Relaxed structures: CaHfCu4Al2

In CaHfCu4Al2, one Hf atom in 4 was replaced by Ti, Mo or W. All runs used one cell of 32 atoms, in which the atoms and the lattice relaxed.

CaHfCu4Al2 (P-6m2), relaxed in r2SCAN:
{"group": "P-6m2", "cell": {"a": 4.232, "c": 8.501}, "sites": [["Al", "2i", "2/3", "1/3", 0.2913], ["Ca", "1a", 0, 0, 0], ["Cu", "2g", 0, 0, 0.3463], ["Cu", "2h", "1/3", "2/3", 0.1933], ["Hf", "1d", "1/3", "2/3", 0.5]]}

CaHfCu4Al2 (P-6m2), relaxed in PBEsol:
{"group": "P-6m2", "cell": {"a": 4.217, "c": 8.389}, "sites": [["Al", "2i", "2/3", "1/3", 0.2877], ["Ca", "1a", 0, 0, 0], ["Cu", "2g", 0, 0, 0.3467], ["Cu", "2h", "1/3", "2/3", 0.1901], ["Hf", "1d", "1/3", "2/3", 0.5]]}

CaHfCu4Al2 (P-6m2), relaxed in r2SCAN+SOC:
{"group": "P-6m2", "cell": {"a": 4.231, "c": 8.501}, "sites": [["Al", "2h", "1/3", "2/3", 0.2914], ["Ca", "1a", 0, 0, 0], ["Cu", "2g", 0, 0, 0.3464], ["Cu", "2i", "2/3", "1/3", 0.1935], ["Hf", "1f", "2/3", "1/3", 0.5]]}

CaHfCu4Al2 (P-6m2), relaxed in HSE06:
{"group": "P-6m2", "cell": {"a": 4.275, "c": 8.571}, "sites": [["Al", "2h", "1/3", "2/3", 0.3003], ["Ca", "1a", 0, 0, 0], ["Cu", "2g", 0, 0, 0.3462], ["Cu", "2i", "2/3", "1/3", 0.1926], ["Hf", "1f", "2/3", "1/3", 0.5]]}

Ti substituting for Hf in CaHfCu4Al2 (P-6m2), 1 in 4, relaxed in r2SCAN:
{"group": "P-6m2", "cell": {"a": 8.45, "c": 8.461}, "sites": [["Al", "2g", 0, 0, 0.2891], ["Al", "6n", 0.0015, 0.5008, 0.2975], ["Ca", "1e", "2/3", "1/3", 0], ["Ca", "3j", 0.1687, 0.3375, 0], ["Cu", "2h", "1/3", "2/3", 0.2042], ["Cu", "2i", "2/3", "1/3", 0.3464], ["Cu", "6n", 0.1676, 0.3352, 0.3476], ["Cu", "6n", 0.3337, 0.1669, 0.1919], ["Hf", "3k", 0.3312, 0.1656, 0.5], ["Ti", "1d", "1/3", "2/3", 0.5]]}

Ti substituting for Hf in CaHfCu4Al2 (P-6m2), 1 in 4, relaxed in PBEsol:
{"group": "P-6m2", "cell": {"a": 8.419, "c": 8.354}, "sites": [["Al", "2i", "2/3", "1/3", 0.2853], ["Al", "6n", 0.1661, 0.3321, 0.2939], ["Ca", "1c", "1/3", "2/3", 0], ["Ca", "3j", 0.3285, 0.1643, 0], ["Cu", "2g", 0, 0, 0.2016], ["Cu", "2h", "1/3", "2/3", 0.3469], ["Cu", "6n", 0.0004, 0.5002, 0.1886], ["Cu", "6n", 0.3313, 0.1657, 0.3479], ["Hf", "3k", 0.5011, 0.0022, 0.5], ["Ti", "1b", 0, 0, 0.5]]}

Ti substituting for Hf in CaHfCu4Al2 (P-6m2), 1 in 4, relaxed in r2SCAN+SOC:
{"group": "P-6m2", "cell": {"a": 8.448, "c": 8.46}, "sites": [["Al", "2i", "2/3", "1/3", 0.2892], ["Al", "6n", 0.1659, 0.3318, 0.2977], ["Ca", "1c", "1/3", "2/3", 0], ["Ca", "3j", 0.3292, 0.1646, 0], ["Cu", "2g", 0, 0, 0.2043], ["Cu", "2h", "1/3", "2/3", 0.3465], ["Cu", "6n", 0.0004, 0.5002, 0.1921], ["Cu", "6n", 0.3315, 0.1658, 0.3477], ["Hf", "3k", 0.501, 0.0021, 0.5], ["Ti", "1b", 0, 0, 0.5]]}

Ti substituting for Hf in CaHfCu4Al2 (P-6m2), 1 in 4, relaxed in HSE06:
{"group": "P-6m2", "cell": {"a": 8.532, "c": 8.535}, "sites": [["Al", "2i", "2/3", "1/3", 0.2985], ["Al", "6n", 0.1655, 0.3311, 0.3068], ["Ca", "1c", "1/3", "2/3", 0], ["Ca", "3j", 0.3291, 0.1645, 0], ["Cu", "2g", 0, 0, 0.2039], ["Cu", "2h", "1/3", "2/3", 0.3462], ["Cu", "6n", 0.0002, 0.5001, 0.1914], ["Cu", "6n", 0.3312, 0.1656, 0.3477], ["Hf", "3k", 0.5009, 0.0019, 0.5], ["Ti", "1b", 0, 0, 0.5]]}

Mo substituting for Hf in CaHfCu4Al2 (P-6m2), 1 in 4, relaxed in r2SCAN:
{"group": "P-6m2", "cell": {"a": 8.436, "c": 8.438}, "sites": [["Al", "2g", 0, 0, 0.2869], ["Al", "6n", 0.0029, 0.5014, 0.3024], ["Ca", "1e", "2/3", "1/3", 0], ["Ca", "3j", 0.1683, 0.3365, 0], ["Cu", "2h", "1/3", "2/3", 0.199], ["Cu", "2i", "2/3", "1/3", 0.3472], ["Cu", "6n", 0.167, 0.334, 0.347], ["Cu", "6n", 0.335, 0.1675, 0.1913], ["Hf", "3k", 0.3288, 0.1644, 0.5], ["Mo", "1d", "1/3", "2/3", 0.5]]}

Mo substituting for Hf in CaHfCu4Al2 (P-6m2), 1 in 4, relaxed in PBEsol:
{"group": "P-6m2", "cell": {"a": 8.407, "c": 8.329}, "sites": [["Al", "2i", "2/3", "1/3", 0.2843], ["Al", "6n", 0.1653, 0.3306, 0.2983], ["Ca", "1c", "1/3", "2/3", 0], ["Ca", "3j", 0.3298, 0.1649, 0], ["Cu", "2g", 0, 0, 0.1955], ["Cu", "2h", "1/3", "2/3", 0.3473], ["Cu", "6n", 0.0016, 0.5008, 0.1881], ["Cu", "6n", 0.3323, 0.1661, 0.3473], ["Hf", "3k", 0.5019, 0.0039, 0.5], ["Mo", "1b", 0, 0, 0.5]]}

Mo substituting for Hf in CaHfCu4Al2 (P-6m2), 1 in 4, relaxed in r2SCAN+SOC:
{"group": "P-6m2", "cell": {"a": 8.434, "c": 8.437}, "sites": [["Al", "2g", 0, 0, 0.2871], ["Al", "6n", 0.0029, 0.5014, 0.3024], ["Ca", "1e", "2/3", "1/3", 0], ["Ca", "3j", 0.1682, 0.3365, 0], ["Cu", "2h", "1/3", "2/3", 0.199], ["Cu", "2i", "2/3", "1/3", 0.3473], ["Cu", "6n", 0.167, 0.3339, 0.347], ["Cu", "6n", 0.335, 0.1675, 0.1915], ["Hf", "3k", 0.3289, 0.1644, 0.5], ["Mo", "1d", "1/3", "2/3", 0.5]]}

Mo substituting for Hf in CaHfCu4Al2 (P-6m2), 1 in 4, relaxed in HSE06:
{"group": "P-6m2", "cell": {"a": 8.515, "c": 8.513}, "sites": [["Al", "2i", "2/3", "1/3", 0.2937], ["Al", "6n", 0.1643, 0.3286, 0.3126], ["Ca", "1c", "1/3", "2/3", 0], ["Ca", "3j", 0.3302, 0.1651, 0], ["Cu", "2g", 0, 0, 0.1982], ["Cu", "2h", "1/3", "2/3", 0.3477], ["Cu", "6n", 0.0018, 0.5009, 0.1917], ["Cu", "6n", 0.3332, 0.1666, 0.3467], ["Hf", "3k", 0.5028, 0.0056, 0.5], ["Mo", "1b", 0, 0, 0.5]]}

W substituting for Hf in CaHfCu4Al2 (P-6m2), 1 in 4, relaxed in r2SCAN:
{"group": "P-6m2", "cell": {"a": 8.431, "c": 8.434}, "sites": [["Al", "2i", "2/3", "1/3", 0.2886], ["Al", "6n", 0.1654, 0.3308, 0.3014], ["Ca", "1c", "1/3", "2/3", 0], ["Ca", "3j", 0.331, 0.1655, 0], ["Cu", "2g", 0, 0, 0.1985], ["Cu", "2h", "1/3", "2/3", 0.3473], ["Cu", "6n", 0.0014, 0.5007, 0.191], ["Cu", "6n", 0.3308, 0.1654, 0.3479], ["Hf", "3k", 0.5021, 0.0042, 0.5], ["W", "1b", 0, 0, 0.5]]}

W substituting for Hf in CaHfCu4Al2 (P-6m2), 1 in 4, relaxed in PBEsol:
{"group": "P-6m2", "cell": {"a": 8.402, "c": 8.328}, "sites": [["Al", "2g", 0, 0, 0.2861], ["Al", "6n", 0.5011, 0.0023, 0.2969], ["Ca", "1c", "1/3", "2/3", 0], ["Ca", "3j", 0.3358, 0.1679, 0], ["Cu", "2h", "1/3", "2/3", 0.3474], ["Cu", "2i", "2/3", "1/3", 0.1949], ["Cu", "6n", 0.1673, 0.3347, 0.1879], ["Cu", "6n", 0.3363, 0.1681, 0.3481], ["Hf", "3k", 0.1649, 0.3298, 0.5], ["W", "1f", "2/3", "1/3", 0.5]]}

W substituting for Hf in CaHfCu4Al2 (P-6m2), 1 in 4, relaxed in r2SCAN+SOC:
{"group": "P-6m2", "cell": {"a": 8.43, "c": 8.434}, "sites": [["Al", "2i", "2/3", "1/3", 0.289], ["Al", "6n", 0.1654, 0.3308, 0.3012], ["Ca", "1c", "1/3", "2/3", 0], ["Ca", "3j", 0.3311, 0.1656, 0], ["Cu", "2g", 0, 0, 0.1985], ["Cu", "2h", "1/3", "2/3", 0.3473], ["Cu", "6n", 0.0014, 0.5007, 0.1912], ["Cu", "6n", 0.3309, 0.1654, 0.3479], ["Hf", "3k", 0.502, 0.004, 0.5], ["W", "1b", 0, 0, 0.5]]}

W substituting for Hf in CaHfCu4Al2 (P-6m2), 1 in 4, relaxed in HSE06:
{"group": "P-6m2", "cell": {"a": 8.509, "c": 8.512}, "sites": [["Al", "2g", 0, 0, 0.295], ["Al", "6n", 0.5021, 0.0042, 0.3114], ["Ca", "1c", "1/3", "2/3", 0], ["Ca", "3j", 0.3357, 0.1679, 0], ["Cu", "2h", "1/3", "2/3", 0.3478], ["Cu", "2i", "2/3", "1/3", 0.1978], ["Cu", "6n", 0.1674, 0.3349, 0.1912], ["Cu", "6n", 0.3351, 0.1675, 0.3476], ["Hf", "3k", 0.164, 0.3279, 0.5], ["W", "1f", "2/3", "1/3", 0.5]]}
